Relaxed structures: Au4GaSnSb2

One point defect at a time was put into Au4GaSnSb2: Ga vacancy; Sb vacancy; Sb-on-Au antisite (next to 1 Ga, 4 Sb and 1 Sn). The perfect cell has 32 atoms. Its lattice was held, and the atoms relaxed.

A neutral Ga vacancy in Au4GaSnSb2 (I4/mmm), 32-atom cell, relaxed in r2SCAN:
{"group": "I4/mmm", "cell": {"a": 7.969, "c": 22.471}, "sites": [["Au", "4e", 0, 0, 0.1189], ["Au", "4e", 0, 0, 0.3819], ["Au", "8f", 0.25, 0.25, 0.25], ["Au", "8g", 0, 0.5, 0.1323], ["Au", "8h", 0.2414, 0.2414, 0.5], ["Ga", "2b", 0, 0, 0.5], ["Ga", "4d", 0, 0.5, 0.25], ["Sb", "16m", 0.2466, 0.2466, 0.1237], ["Sn", "4c", 0, 0.5, 0], ["Sn", "4e", 0, 0, 0.2522]]}

A neutral Ga vacancy in Au4GaSnSb2 (I4/mmm), 32-atom cell, relaxed in PBEsol:
{"group": "I4/mmm", "cell": {"a": 7.908, "c": 22.274}, "sites": [["Au", "4e", 0, 0, 0.1181], ["Au", "4e", 0, 0, 0.3819], ["Au", "8f", 0.25, 0.25, 0.25], ["Au", "8g", 0, 0.5, 0.1325], ["Au", "8h", 0.2405, 0.2405, 0.5], ["Ga", "2b", 0, 0, 0.5], ["Ga", "4d", 0, 0.5, 0.25], ["Sb", "16m", 0.2471, 0.2471, 0.1239], ["Sn", "4c", 0, 0.5, 0], ["Sn", "4e", 0, 0, 0.2513]]}

A neutral Sb vacancy in Au4GaSnSb2 (I4/mmm), 32-atom cell, relaxed in r2SCAN:
{"group": "I-42m", "cell": {"a": 7.969, "c": 22.471}, "sites": [["Au", "4e", 0, 0, 0.1197], ["Au", "4e", 0, 0, 0.4286], ["Au", "8h", 0, 0.5, 0.1259], ["Au", "8i", 0.2375, 0.2375, 0.4938], ["Au", "8i", 0.2486, 0.2486, 0.2588], ["Ga", "8i", 0.2127, 0.2127, 0.3753], ["Sb", "2a", 0, 0, 0], ["Sb", "4c", 0, 0.5, 0], ["Sb", "4d", 0, 0.5, 0.25], ["Sb", "4e", 0, 0, 0.2379], ["Sn", "8i", 0.2423, 0.2423, 0.6248]]}

A neutral Sb vacancy in Au4GaSnSb2 (I4/mmm), 32-atom cell, relaxed in PBEsol:
{"group": "I-42m", "cell": {"a": 7.908, "c": 22.274}, "sites": [["Au", "4e", 0, 0, 0.1208], ["Au", "4e", 0, 0, 0.4311], ["Au", "8h", 0, 0.5, 0.1258], ["Au", "8i", 0.2345, 0.2345, 0.4949], ["Au", "8i", 0.249, 0.249, 0.2593], ["Ga", "8i", 0.2166, 0.2166, 0.3762], ["Sb", "2a", 0, 0, 0], ["Sb", "4c", 0, 0.5, 0], ["Sb", "4d", 0, 0.5, 0.25], ["Sb", "4e", 0, 0, 0.2402], ["Sn", "8i", 0.2397, 0.2397, 0.6258]]}

A neutral Sb-on-Au antisite (next to 1 Ga, 4 Sb and 1 Sn) in Au4GaSnSb2 (I4/mmm), 32-atom cell, relaxed in r2SCAN:
{"group": "I4mm", "cell": {"a": 7.969, "c": 22.471}, "sites": [["Au", "2a", 0, 0, 0.1162], ["Au", "2a", 0, 0, 0.3813], ["Au", "2a", 0, 0, 0.881], ["Au", "4b", 0, 0.5, 0.1311], ["Au", "4b", 0, 0.5, 0.369], ["Au", "8c", 0.2467, 0.2467, 0.9999], ["Au", "8c", 0.2495, 0.2495, 0.2503], ["Ga", "2a", 0, 0, 0.4951], ["Ga", "2a", 0, 0, 0.997], ["Ga", "4b", 0, 0.5, 0.251], ["Sb", "2a", 0, 0, 0.6169], ["Sb", "8c", 0.2413, 0.2413, 0.1264], ["Sb", "8c", 0.2496, 0.2496, 0.8746], ["Sn", "2a", 0, 0, 0.2561], ["Sn", "2a", 0, 0, 0.7534], ["Sn", "4b", 0, 0.5, 0.4982]]}

A neutral Sb-on-Au antisite (next to 1 Ga, 4 Sb and 1 Sn) in Au4GaSnSb2 (I4/mmm), 32-atom cell, relaxed in PBEsol:
{"group": "I4mm", "cell": {"a": 7.908, "c": 22.274}, "sites": [["Au", "2a", 0, 0, 0.1162], ["Au", "2a", 0, 0, 0.3803], ["Au", "2a", 0, 0, 0.882], ["Au", "4b", 0, 0.5, 0.1312], ["Au", "4b", 0, 0.5, 0.3687], ["Au", "8c", 0.2476, 0.2476, 0.0001], ["Au", "8c", 0.2499, 0.2499, 0.2503], ["Ga", "2a", 0, 0, 0.4943], ["Ga", "2a", 0, 0, 0.9978], ["Ga", "4b", 0, 0.5, 0.2508], ["Sb", "2a", 0, 0, 0.6166], ["Sb", "8c", 0.2411, 0.2411, 0.1263], ["Sb", "8c", 0.2498, 0.2498, 0.8748], ["Sn", "2a", 0, 0, 0.254], ["Sn", "2a", 0, 0, 0.7548], ["Sn", "4b", 0, 0.5, 0.4984]]}
